Relaxed structures: Mo4SSe7

A uniaxial stress strained Mo4SSe7 along [100]. Positive strain is tensile. Indices refer to the conventional cell of the ordered crystal (Pm). On the hexagonal axes of the simpler crystal in which S and Se aren't told apart, [100] is of the type <10-10>. The atoms and the rest of the lattice relaxed, so that the only stress is the imposed one.

Mo4SSe7 (Pm), relaxed in rVV10:
{"group": "Pm", "cell": {"a": 5.78, "b": 3.338, "c": 13.058, "beta": 90.01}, "sites": [["Mo", "1a", 0.1667, 0, 0.7491], ["Mo", "1a", 0.8372, 0, 0.2535], ["Mo", "1b", 0.3298, 0.5, 0.2534], ["Mo", "1b", 0.6664, 0.5, 0.7488], ["S", "1a", 0.1669, 0, 0.3701], ["Se", "1a", 0.1673, 0, 0.1218], ["Se", "1a", 0.833, 0, 0.8785], ["Se", "1a", 0.8339, 0, 0.6193], ["Se", "1b", 0.3325, 0.5, 0.6191], ["Se", "1b", 0.3335, 0.5, 0.8786], ["Se", "1b", 0.6663, 0.5, 0.1247], ["Se", "1b", 0.6666, 0.5, 0.383]]}

Mo4SSe7 (Pm), -2% uniaxial strain along [100], relaxed in r2SCAN+D3(BJ):
{"group": "Pm", "cell": {"a": 5.573, "b": 3.3, "c": 12.992, "beta": 90.01}, "sites": [["Mo", "1a", 0.166, 0, 0.7491], ["Mo", "1a", 0.8373, 0, 0.2533], ["Mo", "1b", 0.3312, 0.5, 0.2532], ["Mo", "1b", 0.6656, 0.5, 0.7489], ["S", "1a", 0.1694, 0, 0.3695], ["Se", "1a", 0.1695, 0, 0.1229], ["Se", "1a", 0.8307, 0, 0.8775], ["Se", "1a", 0.8313, 0, 0.6205], ["Se", "1b", 0.3301, 0.5, 0.6203], ["Se", "1b", 0.3311, 0.5, 0.8776], ["Se", "1b", 0.6687, 0.5, 0.1255], ["Se", "1b", 0.6691, 0.5, 0.3818]]}

Mo4SSe7 (Pm), -2% uniaxial strain along [100], relaxed in rVV10:
{"group": "Pm", "cell": {"a": 5.664, "b": 3.355, "c": 13.108, "beta": 90.01}, "sites": [["Mo", "1a", 0.1661, 0, 0.7491], ["Mo", "1a", 0.8375, 0, 0.2535], ["Mo", "1b", 0.331, 0.5, 0.2535], ["Mo", "1b", 0.6657, 0.5, 0.7488], ["S", "1a", 0.1693, 0, 0.3701], ["Se", "1a", 0.1696, 0, 0.1217], ["Se", "1a", 0.8306, 0, 0.8787], ["Se", "1a", 0.8314, 0, 0.6192], ["Se", "1b", 0.3301, 0.5, 0.6189], ["Se", "1b", 0.3311, 0.5, 0.8788], ["Se", "1b", 0.6686, 0.5, 0.1245], ["Se", "1b", 0.669, 0.5, 0.3833]]}

Mo4SSe7 (Pm), -1% uniaxial strain along [100], relaxed in r2SCAN+D3(BJ):
{"group": "Pm", "cell": {"a": 5.63, "b": 3.292, "c": 12.972, "beta": 90.01}, "sites": [["Mo", "1a", 0.1663, 0, 0.7491], ["Mo", "1a", 0.8371, 0, 0.2533], ["Mo", "1b", 0.3306, 0.5, 0.2532], ["Mo", "1b", 0.666, 0.5, 0.7489], ["S", "1a", 0.1681, 0, 0.3694], ["Se", "1a", 0.1683, 0, 0.123], ["Se", "1a", 0.8319, 0, 0.8774], ["Se", "1a", 0.8326, 0, 0.6206], ["Se", "1b", 0.3314, 0.5, 0.6204], ["Se", "1b", 0.3323, 0.5, 0.8774], ["Se", "1b", 0.6674, 0.5, 0.1256], ["Se", "1b", 0.6679, 0.5, 0.3817]]}

Mo4SSe7 (Pm), -1% uniaxial strain along [100], relaxed in rVV10:
{"group": "Pm", "cell": {"a": 5.722, "b": 3.346, "c": 13.083, "beta": 90.01}, "sites": [["Mo", "1a", 0.1665, 0, 0.7491], ["Mo", "1a", 0.8373, 0, 0.2535], ["Mo", "1b", 0.3303, 0.5, 0.2534], ["Mo", "1b", 0.6661, 0.5, 0.7488], ["S", "1a", 0.168, 0, 0.3701], ["Se", "1a", 0.1683, 0, 0.1218], ["Se", "1a", 0.8319, 0, 0.8786], ["Se", "1a", 0.8328, 0, 0.6193], ["Se", "1b", 0.3314, 0.5, 0.619], ["Se", "1b", 0.3324, 0.5, 0.8787], ["Se", "1b", 0.6673, 0.5, 0.1246], ["Se", "1b", 0.6677, 0.5, 0.3831]]}

Mo4SSe7 (Pm), +1% uniaxial strain along [100], relaxed in r2SCAN+D3(BJ):
{"group": "Pm", "cell": {"a": 5.744, "b": 3.276, "c": 12.929, "beta": 90.01}, "sites": [["Mo", "1a", 0.1671, 0, 0.7491], ["Mo", "1a", 0.8367, 0, 0.2533], ["Mo", "1b", 0.3294, 0.5, 0.2532], ["Mo", "1b", 0.6668, 0.5, 0.7489], ["S", "1a", 0.1658, 0, 0.3693], ["Se", "1a", 0.166, 0, 0.1231], ["Se", "1a", 0.8342, 0, 0.8771], ["Se", "1a", 0.8349, 0, 0.6208], ["Se", "1b", 0.3337, 0.5, 0.6207], ["Se", "1b", 0.3347, 0.5, 0.8772], ["Se", "1b", 0.6652, 0.5, 0.126], ["Se", "1b", 0.6655, 0.5, 0.3813]]}

Mo4SSe7 (Pm), +1% uniaxial strain along [100], relaxed in rVV10:
{"group": "Pm", "cell": {"a": 5.838, "b": 3.33, "c": 13.032, "beta": 90.01}, "sites": [["Mo", "1a", 0.1674, 0, 0.7491], ["Mo", "1a", 0.8367, 0, 0.2535], ["Mo", "1b", 0.3289, 0.5, 0.2534], ["Mo", "1b", 0.667, 0.5, 0.7488], ["S", "1a", 0.1655, 0, 0.3701], ["Se", "1a", 0.1659, 0, 0.1218], ["Se", "1a", 0.8344, 0, 0.8784], ["Se", "1a", 0.8353, 0, 0.6194], ["Se", "1b", 0.3339, 0.5, 0.6192], ["Se", "1b", 0.335, 0.5, 0.8785], ["Se", "1b", 0.6649, 0.5, 0.1249], ["Se", "1b", 0.6652, 0.5, 0.3829]]}

Mo4SSe7 (Pm), +2% uniaxial strain along [100], relaxed in r2SCAN+D3(BJ):
{"group": "Pm", "cell": {"a": 5.801, "b": 3.269, "c": 12.906, "beta": 90.02}, "sites": [["Mo", "1a", 0.1675, 0, 0.7491], ["Mo", "1a", 0.8364, 0, 0.2533], ["Mo", "1b", 0.3288, 0.5, 0.2532], ["Mo", "1b", 0.6672, 0.5, 0.7488], ["S", "1a", 0.1647, 0, 0.3692], ["Se", "1a", 0.165, 0, 0.1232], ["Se", "1a", 0.8353, 0, 0.877], ["Se", "1a", 0.836, 0, 0.621], ["Se", "1b", 0.3347, 0.5, 0.6208], ["Se", "1b", 0.3358, 0.5, 0.8771], ["Se", "1b", 0.6641, 0.5, 0.1261], ["Se", "1b", 0.6645, 0.5, 0.3812]]}

Mo4SSe7 (Pm), +2% uniaxial strain along [100], relaxed in rVV10:
{"group": "Pm", "cell": {"a": 5.896, "b": 3.323, "c": 13.006, "beta": 90.01}, "sites": [["Mo", "1a", 0.1678, 0, 0.7491], ["Mo", "1a", 0.8365, 0, 0.2535], ["Mo", "1b", 0.3283, 0.5, 0.2534], ["Mo", "1b", 0.6674, 0.5, 0.7488], ["S", "1a", 0.1644, 0, 0.3701], ["Se", "1a", 0.1648, 0, 0.1218], ["Se", "1a", 0.8355, 0, 0.8784], ["Se", "1a", 0.8364, 0, 0.6195], ["Se", "1b", 0.335, 0.5, 0.6193], ["Se", "1b", 0.3361, 0.5, 0.8784], ["Se", "1b", 0.6638, 0.5, 0.125], ["Se", "1b", 0.6641, 0.5, 0.3828]]}

Mo4SSe7 (Pm), +2% uniaxial strain along [100], other dimensions held, relaxed in r2SCAN+D3(BJ):
{"group": "Pm", "cell": {"a": 5.801, "b": 3.284, "c": 12.951, "beta": 90.01}, "sites": [["Mo", "1a", 0.1673, 0, 0.7491], ["Mo", "1a", 0.8366, 0, 0.2533], ["Mo", "1b", 0.329, 0.5, 0.2532], ["Mo", "1b", 0.667, 0.5, 0.7489], ["S", "1a", 0.1651, 0, 0.3686], ["Se", "1a", 0.1654, 0, 0.1237], ["Se", "1a", 0.8348, 0, 0.8764], ["Se", "1a", 0.8355, 0, 0.6215], ["Se", "1b", 0.3343, 0.5, 0.6214], ["Se", "1b", 0.3353, 0.5, 0.8765], ["Se", "1b", 0.6646, 0.5, 0.1267], ["Se", "1b", 0.6649, 0.5, 0.3806]]}

Mo4SSe7 (Pm), +2% uniaxial strain along [100], other dimensions held, relaxed in rVV10:
{"group": "Pm", "cell": {"a": 5.896, "b": 3.338, "c": 13.058, "beta": 90.01}, "sites": [["Mo", "1a", 0.1674, 0, 0.7491], ["Mo", "1a", 0.8368, 0, 0.2535], ["Mo", "1b", 0.3286, 0.5, 0.2534], ["Mo", "1b", 0.6671, 0.5, 0.7488], ["S", "1a", 0.165, 0, 0.3694], ["Se", "1a", 0.1654, 0, 0.1224], ["Se", "1a", 0.8349, 0, 0.8778], ["Se", "1a", 0.8357, 0, 0.6202], ["Se", "1b", 0.3344, 0.5, 0.6199], ["Se", "1b", 0.3354, 0.5, 0.8778], ["Se", "1b", 0.6644, 0.5, 0.1256], ["Se", "1b", 0.6647, 0.5, 0.3821]]}
